Relaxed structures: Ta4V2FeRu

In Ta4V2FeRu, every Ru atom was replaced by Mn or Co. Each began in the structure of Ta4V2FeRu, and the atoms and the lattice relaxed within its symmetry.

Ta4V2FeRu (P4/mmm), spin-polarized, relaxed in PBEsol (VASP):
{"group": "P4/mmm", "cell": {"a": 3.093, "c": 24.929}, "sites": [["Fe", "2h", 0.5, 0.5, 0.3773], ["Ru", "2h", 0.5, 0.5, 0.1273], ["Ta", "2g", 0, 0, 0.0625], ["Ta", "2g", 0, 0, 0.192], ["Ta", "2g", 0, 0, 0.3171], ["Ta", "2g", 0, 0, 0.4374], ["V", "1c", 0.5, 0.5, 0], ["V", "1d", 0.5, 0.5, 0.5], ["V", "2h", 0.5, 0.5, 0.2544]]}
